Computed properties of Ca2CdBi2 (Cmc21)

The starting structure is a calculated one, made by putting other elements into a structure from the Materials Project or the Crystallography Open Database and relaxing it with the learned potential PET-OMat.

Method
The geometry is from HSE06 (420 eV cutoff) under symmetry constraints. Single-point runs followed with r2SCAN+D3(BJ)-ATM+SOC. Values from r2SCAN and the machine-learned potential MACE-MPA-0 follow a separate relaxation.

Computing times, on virtual CPUs of a shared AMD EPYC server
Method | k-points | One run
HSE06 | 6×6×4 | 83 s on 8 CPUs
r2SCAN | 6×6×4 | 2.8 min on 1 CPU
r2SCAN+D3(BJ)-ATM+SOC | 6×6×4 | 1.7 min on 4 CPUs
HISS | 3×3×2 | 50 s on 2 CPUs
MACE-MPA-0 | n/a | under 1 s on 1 CPU
One run is the wall time to compute the 10-atom cell from scratch, at fixed geometry with those k-points, plus any analysis of its bands, orbitals and charges, which differs between methods.

Structure
{"space_group": "Cmc21 (No. 36)", "abc_angstrom": [4.746, 17.823, 7.46], "angles": [90, 90, 90], "sites": [["Ca", "4a", 0, 0.0216, 0.4999], ["Ca", "4a", 0, 0.1979, 0.8261], ["Cd", "4a", 0, 0.598, 0.1725], ["Bi", "4a", 0, 0.1791, 0.2916], ["Bi", "4a", 0, 0.4308, 0.277]]}

Properties
Property | Method and value
Band gap (eV) | HSE06 gives 0.40, r2SCAN gives 0.43, r2SCAN+D3(BJ)-ATM+SOC gives 0.04
Formation energy (eV/atom) | HSE06 gives −0.770, r2SCAN gives −0.807, MACE-MPA-0 gives −0.664
Volume per atom (Å³) | HSE06 gives 31.55, r2SCAN gives 31.50, MACE-MPA-0 gives 31.25
Bulk modulus (GPa) | MACE-MPA-0 gives 34
Harmonic-mean electron mass (m_e) | r2SCAN gives 0.053
Harmonic-mean hole mass (m_e) | r2SCAN gives 0.10
Shear modulus (GPa) | MACE-MPA-0 gives 19
Debye temperature from elasticity (K) | MACE-MPA-0 gives 178

Stability
At 0 K, PBEsol in a DFT program finds no imaginary vibration at the zone centre.